Orthorhombic SrAlAuS3 from first principles

SrAlAuS3 was derived from SrYCuS3 (Cmcm) by replacing Cu by Au, then replacing Y by Al.

Structure relaxed by HSE06 in our DFT code. Also run on that structure: the hybrid DD-r2SCANH+SOC (our DFT code). Relaxed separately: r2SCAN (our DFT code) and r2SCAN+SOC (our DFT code).

Computing times, on virtual CPUs of a shared AMD EPYC server
Method | k-points | One run
HSE06 (our DFT code) | 4×4×2 | 45 s on 2 CPUs
r2SCAN (our DFT code) | 7×7×3 | 54 s on 1 CPU
MS1 (VASP) | 7×7×3 | not given
r2SCAN+SOC (our DFT code) | 7×7×3 | 86 s on 2 CPUs
DD-r2SCANH+SOC (our DFT code) | 4×4×2 | 2.9 min on 6 CPUs
One run is the wall time to compute the 12-atom cell from scratch, at fixed geometry with those k-points, plus any analysis of its bands, orbitals and charges, which differs between methods. One run of DD-r2SCANH+SOC (our DFT code) leaves out the run for its permittivity. Semilocal runs correct the energies, forces and stresses of HSE06 (our DFT code) for a coarse k-mesh, and a single run's time leaves them out.

An atom moved by 1.2 Å as the cell relaxed, so its bonds may not be those that it was built with. A machine-learned potential finds that this structure, once disturbed, distorts and gains at least 65 meV per atom. The formation energy's elemental references include the S8 molecule. DD-r2SCANH is a dielectric-dependent global hybrid on r2SCAN, whose share of exact exchange is 1/ε∞. By the cell's electronic permittivity in r2SCAN, 1/ε∞ is 16.3%. The HSE06 k-mesh is coarse, which can put its gap about 0.05 eV off.

The crystal is orthorhombic (Cmcm). Its primitive cell in POSCAR format:
SrAlAuS3
1.0
1.8736 -7.0712 0
1.8736 7.0712 0
0 0 9.9827
S Au Sr Al
6 2 2 2
Direct
0.0429 0.9571 0.25
0.9571 0.0429 0.75
0.6141 0.3859 0.5206
0.3859 0.6141 0.4794
0.3859 0.6141 0.0206
0.6141 0.3859 0.9794
0.3774 0.6226 0.25
0.6226 0.3774 0.75
0.6971 0.3029 0.25
0.3029 0.6971 0.75
0 0 0
0 0 0.5

Al has 6 S at 2.48 to 2.57 Å.

At 0 K, HSE06 finds it unstable, with imaginary vibration at the zone centre (down to 92i cm⁻¹).

Property | Method and value
Band gap (eV) | HSE06 gives 2.29, r2SCAN gives 1.77, r2SCAN+SOC gives 1.72, DD-r2SCANH+SOC gives 2.72
Formation energy (eV/atom) | HSE06 gives −1.108, r2SCAN gives −1.189, r2SCAN+SOC gives −1.186
Volume per atom (Å³) | HSE06 gives 22.04, r2SCAN gives 22.07, r2SCAN+SOC gives 22.03
Harmonic-mean hole mass (m_e) | r2SCAN gives 0.88
Highest TO phonon at Γ (cm⁻¹) | HSE06 gives 407, r2SCAN gives 403

In HSE06 the gap is indirect.